Relaxed structures: In2SnBi2

In In2SnBi2, every Sn atom was replaced by Si, Ge or Pb. Each began in the structure of In2SnBi2, and the atoms and the lattice relaxed within its symmetry.

In2SnBi2 (C2/m), relaxed in r2SCAN:
{"group": "C2/m", "cell": {"a": 9.617, "b": 5.616, "c": 11.53, "beta": 108.85}, "sites": [["Bi", "4i", 0.0532, 0.5, 0.6605], ["Bi", "4i", 0.1575, 0.5, 0.9757], ["In", "4i", 0.0509, 0, 0.1482], ["In", "4i", 0.1449, 0, 0.4329], ["Sn", "4i", 0.2406, 0, 0.716]]}

In2SiBi2 (C2/m), relaxed in HSE06:
{"group": "C2/m", "cell": {"a": 8.589, "b": 4.954, "c": 13.579, "beta": 102.18}, "sites": [["Bi", "4i", 0.0551, 0.5, 0.6675], ["Bi", "4i", 0.1873, 0.5, 0.0605], ["In", "4i", 0.0616, 0, 0.1848], ["In", "4i", 0.1583, 0, 0.4753], ["Si", "4i", 0.2404, 0, 0.7265]]}

In2GeBi2 (C2/m), unstable to distortion according to a learned potential, relaxed in r2SCAN:
{"group": "C2/m", "cell": {"a": 9.413, "b": 5.491, "c": 11.37, "beta": 109.14}, "sites": [["Bi", "4i", 0.0512, 0.5, 0.6746], ["Bi", "4i", 0.1639, 0.5, 0.9915], ["Ge", "4i", 0.2384, 0, 0.7207], ["In", "4i", 0.0624, 0, 0.1628], ["In", "4i", 0.1511, 0, 0.4502]]}

In2GeBi2 (C2/m), unstable to distortion according to a learned potential, relaxed in HSE06:
{"group": "C2/m", "cell": {"a": 9.381, "b": 5.461, "c": 11.312, "beta": 108.18}, "sites": [["Bi", "4i", 0.0545, 0.5, 0.6732], ["Bi", "4i", 0.1629, 0.5, 0.9888], ["Ge", "4i", 0.2403, 0, 0.7219], ["In", "4i", 0.0569, 0, 0.1599], ["In", "4i", 0.1507, 0, 0.449]]}

In2PbBi2 (C2/m), relaxed in r2SCAN:
{"group": "C2/m", "cell": {"a": 9.718, "b": 5.671, "c": 11.601, "beta": 108.8}, "sites": [["Bi", "4i", 0.0532, 0.5, 0.6535], ["Bi", "4i", 0.1556, 0.5, 0.9687], ["In", "4i", 0.0449, 0, 0.1434], ["In", "4i", 0.1423, 0, 0.4268], ["Pb", "4i", 0.2427, 0, 0.7163]]}

In2PbBi2 (C2/m), relaxed in HSE06:
{"group": "C2/m", "cell": {"a": 9.653, "b": 5.641, "c": 11.616, "beta": 108.68}, "sites": [["Bi", "4i", 0.0522, 0.5, 0.6548], ["Bi", "4i", 0.1553, 0.5, 0.9689], ["In", "4i", 0.0471, 0, 0.1456], ["In", "4i", 0.1451, 0, 0.4315], ["Pb", "4i", 0.2432, 0, 0.7211]]}

In2GeBi2 (C2/m), held on the lattice of In2SnBi2, relaxed in PBEsol:
{"group": "C2/m", "cell": {"a": 9.442, "b": 5.536, "c": 11.425, "beta": 108.84}, "sites": [["Bi", "4i", 0.0532, 0.5, 0.6734], ["Bi", "4i", 0.1634, 0.5, 0.9895], ["Ge", "4i", 0.2392, 0, 0.7209], ["In", "4i", 0.058, 0, 0.1604], ["In", "4i", 0.1506, 0, 0.4485]]}

In2GeBi2 (C2/m), held on the lattice of In2SnBi2, relaxed in r2SCAN:
{"group": "C2/m", "cell": {"a": 9.618, "b": 5.615, "c": 11.529, "beta": 108.86}, "sites": [["Bi", "4i", 0.0519, 0.5, 0.6789], ["Bi", "4i", 0.1663, 0.5, 0.9973], ["Ge", "4i", 0.237, 0, 0.7198], ["In", "4i", 0.0631, 0, 0.1638], ["In", "4i", 0.1512, 0, 0.4505]]}

In2GeBi2 (C2/m), held on the lattice of In2SnBi2, relaxed in HSE06:
{"group": "C2/m", "cell": {"a": 9.558, "b": 5.59, "c": 11.532, "beta": 108.65}, "sites": [["Bi", "4i", 0.0537, 0.5, 0.6777], ["Bi", "4i", 0.165, 0.5, 0.9942], ["Ge", "4i", 0.2384, 0, 0.7215], ["In", "4i", 0.0588, 0, 0.1602], ["In", "4i", 0.1506, 0, 0.4489]]}
